Relaxed structures: Cd3Zn2SeTe4

Films of Cd3Zn2SeTe4 with (100) faces were cut to different thicknesses. Each has the bulk's composition, and bare surfaces. Indices refer to the conventional cell of the ordered crystal (I-4m2). The in-plane lattice was held at the bulk's, and all atoms relaxed.

Cd3Zn2SeTe4 (I-4m2), relaxed in PBEsol:
{"group": "I-4m2", "cell": {"a": 4.407, "c": 31.206}, "sites": [["Cd", "2b", 0, 0, 0.5], ["Cd", "4e", 0, 0, 0.1093], ["Se", "2c", 0, 0.5, 0.25], ["Te", "4f", 0, 0.5, 0.0546], ["Te", "4f", 0, 0.5, 0.664], ["Zn", "4e", 0, 0, 0.2898]]}

The (100) surface of Cd3Zn2SeTe4 (I-4m2), 4.4 Å film, relaxed in HSE06:
20
Lattice="4.4556 0 0 0 31.6197 0 0 0 15.2033" pbc="T T F"
Te 0 1.404 6.114
Te 0 13.982 6.103
Te 0 20.542 6.221
Te 0 26.432 6.268
Se 0 7.635 6.622
Cd 2.228 12.738 7.177
Zn 2.228 25.36 7.175
Cd 2.228 0.212 7.254
Cd 2.228 19.333 7.337
Zn 2.228 6.746 7.373
Zn 0 22.555 7.83
Cd 0 3.523 7.866
Cd 0 16.022 7.949
Zn 0 9.551 8.029
Cd 0 28.548 8.026
Se 2.228 23.445 8.581
Te 2.228 10.622 8.936
Te 2.228 4.732 8.983
Te 2.228 17.214 9.089
Te 2.228 29.791 9.1

The (100) surface of Cd3Zn2SeTe4 (I-4m2), 4.4 Å film, relaxed in PBEsol:
20
Lattice="4.4067 0 0 0 31.2057 0 0 0 15.2033" pbc="T T F"
Te 0 1.387 6.115
Te 0 13.787 6.102
Te 0 20.292 6.219
Te 0 26.065 6.258
Se 0 7.541 6.588
Cd 2.203 12.563 7.201
Zn 2.203 25.022 7.19
Cd 2.203 0.209 7.271
Cd 2.203 19.088 7.345
Zn 2.203 6.67 7.367
Zn 0 22.273 7.836
Cd 0 3.485 7.859
Cd 0 15.811 7.932
Zn 0 9.419 8.013
Cd 0 28.166 8.003
Se 2.203 23.144 8.615
Te 2.203 10.463 8.945
Te 2.203 4.689 8.984
Te 2.203 16.99 9.088
Te 2.203 29.389 9.102

The (100) surface of Cd3Zn2SeTe4 (I-4m2), 4.4 Å film, relaxed in r2SCAN:
20
Lattice="4.4414 0 0 0 31.5679 0 0 0 15.2033" pbc="T T F"
Te 0 1.405 6.109
Te 0 13.951 6.099
Te 0 20.528 6.22
Te 0 26.361 6.271
Se 0 7.619 6.617
Cd 2.221 12.712 7.194
Zn 2.221 25.308 7.187
Cd 2.221 0.218 7.27
Zn 2.221 6.744 7.374
Cd 2.221 19.317 7.352
Zn 0 22.528 7.829
Cd 0 3.533 7.851
Cd 0 16.002 7.933
Zn 0 9.524 8.016
Cd 0 28.496 8.009
Se 2.221 23.403 8.587
Te 2.221 10.577 8.933
Te 2.221 4.745 8.983
Te 2.221 17.189 9.094
Te 2.221 29.735 9.105

The (100) surface of Cd3Zn2SeTe4 (I-4m2), 6.6 Å film, relaxed in HSE06:
30
Lattice="4.4556 0 0 0 31.6197 0 0 0 17.4067" pbc="T T F"
Te 0 1.658 6.21
Te 0 14.18 6.21
Te 0 20.991 6.324
Te 0 26.431 6.273
Se 0 7.844 6.549
Cd 2.228 0.189 6.884
Cd 2.228 12.71 6.881
Cd 2.228 19.492 6.924
Zn 2.228 6.806 6.998
Zn 2.228 25.264 7.007
Cd 0 3.015 8.703
Te 2.228 4.812 8.703
Zn 0 9.042 8.703
Te 2.228 10.594 8.703
Cd 0 15.538 8.703
Te 2.228 17.342 8.703
Zn 0 22.181 8.703
Se 2.228 23.523 8.703
Cd 0 27.899 8.703
Te 2.228 29.694 8.703
Zn 2.228 6.806 10.409
Zn 2.228 25.264 10.4
Cd 2.228 0.189 10.523
Cd 2.228 12.71 10.526
Cd 2.228 19.492 10.483
Se 0 7.844 10.858
Te 0 20.991 11.083
Te 0 26.431 11.134
Te 0 1.658 11.197
Te 0 14.18 11.197

The (100) surface of Cd3Zn2SeTe4 (I-4m2), 6.6 Å film, relaxed in PBEsol:
30
Lattice="4.4067 0 0 0 31.2057 0 0 0 17.4067" pbc="T T F"
Te 0 1.649 6.218
Te 0 13.999 6.218
Te 0 20.741 6.339
Te 0 26.083 6.277
Se 0 7.753 6.554
Cd 2.203 0.2 6.942
Cd 2.203 12.55 6.939
Zn 2.203 6.731 7.045
Cd 2.203 19.256 6.984
Zn 2.203 24.947 7.049
Cd 0 2.954 8.703
Te 2.203 4.733 8.703
Zn 0 8.897 8.703
Te 2.203 10.421 8.703
Cd 0 15.303 8.703
Te 2.203 17.091 8.703
Zn 0 21.884 8.703
Se 2.203 23.201 8.703
Cd 0 27.499 8.703
Te 2.203 29.278 8.703
Zn 2.203 6.731 10.361
Cd 2.203 19.256 10.422
Zn 2.203 24.947 10.357
Cd 2.203 0.2 10.465
Cd 2.203 12.55 10.468
Se 0 7.753 10.853
Te 0 20.741 11.068
Te 0 26.083 11.129
Te 0 1.649 11.189
Te 0 13.999 11.189

The (100) surface of Cd3Zn2SeTe4 (I-4m2), 6.6 Å film, relaxed in r2SCAN:
30
Lattice="4.4414 0 0 0 31.5679 0 0 0 17.4067" pbc="T T F"
Te 0 1.66 6.206
Te 0 14.155 6.205
Te 0 20.989 6.33
Te 0 26.362 6.265
Se 0 7.829 6.556
Cd 2.221 0.195 6.916
Cd 2.221 12.689 6.91
Zn 2.221 6.809 7.026
Cd 2.221 19.488 6.958
Zn 2.221 25.222 7.025
Cd 0 3.002 8.703
Te 2.221 4.809 8.703
Zn 0 9.01 8.703
Te 2.221 10.552 8.703
Cd 0 15.496 8.703
Te 2.221 17.312 8.703
Zn 0 22.157 8.703
Se 2.221 23.487 8.703
Cd 0 27.814 8.703
Te 2.221 29.622 8.703
Zn 2.221 6.809 10.381
Cd 2.221 19.488 10.448
Zn 2.221 25.222 10.382
Cd 2.221 0.195 10.491
Cd 2.221 12.689 10.497
Se 0 7.829 10.85
Te 0 20.989 11.077
Te 0 26.362 11.141
Te 0 1.66 11.2
Te 0 14.155 11.202

The (100) surface of Cd3Zn2SeTe4 (I-4m2), 8.8 Å film, relaxed in HSE06:
40
Lattice="4.4556 0 0 0 31.6197 0 0 0 19.61" pbc="T T F"
Te 0 1.629 6.056
Te 0 14.161 6.053
Te 0 26.319 6.324
Te 0 21.051 6.376
Se 0 7.863 6.477
Cd 2.228 12.768 6.9
Cd 2.228 0.268 6.952
Zn 2.228 6.879 7.016
Cd 2.228 19.603 7.126
Zn 2.228 25.263 7.236
Cd 0 3.156 8.398
Cd 0 15.649 8.42
Cd 0 28.071 8.509
Zn 0 9.148 8.553
Te 2.228 4.888 8.702
Te 2.228 10.657 8.69
Zn 0 22.264 8.702
Te 2.228 17.379 8.781
Te 2.228 29.811 8.786
Se 2.228 23.56 8.957
Se 0 7.75 10.653
Te 0 1.569 10.829
Te 0 14.001 10.824
Zn 2.228 6.455 10.908
Te 0 20.698 10.908
Te 0 26.467 10.92
Cd 2.228 12.261 11.1
Zn 2.228 24.958 11.057
Cd 2.228 18.966 11.212
Cd 2.228 31.459 11.19
Zn 0 9.453 12.374
Cd 0 3.793 12.484
Zn 0 22.689 12.594
Cd 0 16.078 12.658
Cd 0 28.578 12.71
Se 2.228 23.673 13.133
Te 2.228 5.241 13.234
Te 2.228 10.509 13.286
Te 2.228 17.439 13.554
Te 2.228 29.971 13.557

The (100) surface of Cd3Zn2SeTe4 (I-4m2), 8.8 Å film, relaxed in PBEsol:
40
Lattice="4.4067 0 0 0 31.2057 0 0 0 19.61" pbc="T T F"
Te 0 1.641 6.095
Te 0 13.955 6.071
Te 0 25.977 6.32
Te 0 20.789 6.372
Se 0 7.773 6.522
Cd 2.203 0.303 7.029
Cd 2.203 12.596 6.976
Zn 2.203 6.807 7.1
Cd 2.203 19.361 7.171
Zn 2.203 24.952 7.259
Cd 0 3.108 8.445
Cd 0 15.416 8.423
Cd 0 27.691 8.505
Zn 0 9.01 8.598
Te 2.203 10.493 8.736
Zn 0 21.971 8.683
Te 2.203 4.824 8.757
Te 2.203 17.133 8.78
Te 2.203 29.413 8.804
Se 2.203 23.24 8.94
Se 0 7.638 10.67
Te 0 1.53 10.83
Te 0 13.81 10.806
Zn 2.203 6.368 10.927
Te 0 20.427 10.853
Te 0 26.095 10.874
Zn 2.203 24.613 11.011
Cd 2.203 12.088 11.105
Cd 2.203 18.711 11.165
Cd 2.203 31.019 11.187
Cd 0 3.759 12.439
Zn 0 9.349 12.351
Zn 0 22.41 12.51
Cd 0 15.906 12.581
Cd 0 28.199 12.634
Se 2.203 23.376 13.088
Te 2.203 5.187 13.238
Te 2.203 10.374 13.29
Te 2.203 17.244 13.515
Te 2.203 29.558 13.539

The (100) surface of Cd3Zn2SeTe4 (I-4m2), 8.8 Å film, relaxed in r2SCAN:
40
Lattice="4.4414 0 0 0 31.5679 0 0 0 19.61" pbc="T T F"
Te 0 14.123 6.046
Te 0 1.649 6.067
Te 0 26.251 6.31
Te 0 21.045 6.37
Se 0 7.847 6.508
Cd 2.221 12.744 6.936
Cd 2.221 0.295 6.996
Zn 2.221 6.882 7.063
Cd 2.221 19.599 7.154
Zn 2.221 25.22 7.239
Cd 0 3.152 8.42
Cd 0 15.602 8.415
Cd 0 28.001 8.498
Zn 0 9.119 8.576
Te 2.221 4.892 8.732
Te 2.221 10.617 8.704
Zn 0 22.239 8.69
Te 2.221 17.345 8.769
Te 2.221 29.75 8.786
Se 2.221 23.523 8.946
Se 0 7.739 10.664
Te 0 1.561 10.841
Te 0 13.966 10.824
Zn 2.221 6.455 10.92
Te 0 20.676 10.878
Te 0 26.401 10.906
Zn 2.221 24.903 11.034
Cd 2.221 12.217 11.112
Cd 2.221 18.936 11.19
Cd 2.221 31.386 11.195
Zn 0 9.436 12.371
Cd 0 3.815 12.456
Zn 0 22.666 12.546
Cd 0 16.079 12.614
Cd 0 28.528 12.674
Se 2.221 23.631 13.102
Te 2.221 5.261 13.24
Te 2.221 10.467 13.3
Te 2.221 17.433 13.543
Te 2.221 29.907 13.564
